Computed properties of Hf2OsIn (P4/mmm)

This crystal was modelled from Hf2FeIn (P4/mmm) by replacing Fe by Os.

Method
Structure relaxed by r2SCAN in our DFT code. Relaxed separately: the hybrid HSE06 (our DFT code), PBEsol (our DFT code) and the machine-learned potential PET-OMat-S.

Computing times, on virtual CPUs of a shared AMD EPYC server
Method | k-points | One run
r2SCAN (our DFT code) | 12×12×5 | 38 s on 1 CPU
r2SCAN (VASP) | 12×12×5 | not given
PBEsol (our DFT code) | 12×12×5 | 27 s on 1 CPU
SCAN (VASP) | 12×12×5 | not given
HSE06 (our DFT code) | 10×10×4 | 38 s on 4 CPUs
HSE12 (our DFT code) | 10×10×4 | 41 s on 4 CPUs
RPA@PBEsol (VASP) | n/a | not given
PET-OMat-S | n/a | under 1 s on 1 CPU
One run is the wall time to compute the 4-atom cell from scratch, at fixed geometry with those k-points, plus any analysis of its bands, orbitals and charges, which differs between methods. The RPA's time for a cell covers about twenty starts of its program, on the primitive cell and several k-meshes, which count as one run.

r2SCAN: This metal's shear constants change too much with the k-mesh or smearing to give. HSE06 tends to make a metal's bands too wide and its moments too large, so a GGA is often nearer to measurement. The density of states is a broadened average over interpolated bands, and can be 20% or more from the value at the Fermi level itself.

Structure
data_Hf2OsIn
_symmetry_space_group_name_H-M 'P4/mmm'
_symmetry_Int_Tables_number 123
_cell_length_a 3.143
_cell_length_b 3.143
_cell_length_c 7.941
_cell_angle_alpha 90
_cell_angle_beta 90
_cell_angle_gamma 90
loop_
_atom_site_label
_atom_site_fract_x
_atom_site_fract_y
_atom_site_fract_z
Os1 0.5 0.5 0
In1 0.5 0.5 0.5
Hf1 0 0 0.2105

Stability
At 0 K, PBEsol finds no imaginary vibration at the zone centre. The RPA's numerical error is about 5 meV per atom in a crystal with a clear gap and 15 in one without (40 in a magnetic metal), or at times three times that, so it doesn't resolve smaller differences. In RPA@PBEsol (VASP), at the r2SCAN geometry and so with some strain energy, this crystal's formation energy from the elements is −0.354 eV/atom.

Properties
Property | r2SCAN | HSE06 | PBEsol | PET-OMat-S
Formation energy (eV/atom) | −0.433 | −0.437 | −0.377 | −0.385
Volume per atom (Å³) | 19.61 | 19.77 | 19.19 | 19.88
Bulk modulus (GPa) | 132 | 130 | 135 | 125
Density of states at E_F (states/eV per atom) | 0.63 | 0.56 | 0.66 | n/a
Shear modulus (GPa) | n/a | n/a | n/a | 42
Debye temperature from elasticity (K) | n/a | n/a | n/a | 216
Highest phonon at Γ (cm⁻¹) | n/a | 164 | 159 | 160

It has no band gap in r2SCAN, and the states at the Fermi level are mainly Hf d. It has none in HSE06 or HSE12 either. SG4 in the program VASP disagrees on the shear modulus, giving 58 GPa.